Relaxed structures: CoCrS2Br2

In a sheet of CoCrS2Br2, every Co atom was replaced by Mn or Ni. Each began in the structure of CoCrS2Br2, and the atoms and the in-plane lattice relaxed within its symmetry.

A sheet of MnCrS2Br2, spin-polarized, relaxed in PBEsol:
6
Lattice="0 -4.7575 0 3.4607 0 0 0 0 18.5918" pbc="T T F"
Br 0 0 6.445
Mn 1.73 0 8.233
S 1.73 -2.379 8.603
S 0 0 9.842
Cr 0 -2.379 10.216
Br 1.73 -2.379 11.996

A sheet of NiCrS2Br2, spin-polarized, relaxed in PBEsol:
6
Lattice="0 -4.6352 0 3.3991 0 0 0 0 18.4826" pbc="T T F"
Br 0 0 6.523
Ni 1.7 0 8.218
S 1.7 -2.318 8.541
S 0 0 9.664
Cr 0 -2.318 10.129
Br 1.7 -2.318 11.943

A sheet of MnCrS2Br2, held on the lattice of CoCrS2Br2, spin-polarized, relaxed in PBEsol:
6
Lattice="0 -4.5102 0 3.412 0 0 0 0 18.5558" pbc="T T F"
Br 0 0 6.434
Mn 1.706 0 8.202
S 1.706 -2.255 8.597
S 0 0 9.787
Cr 0 -2.255 10.234
Br 1.706 -2.255 12.032
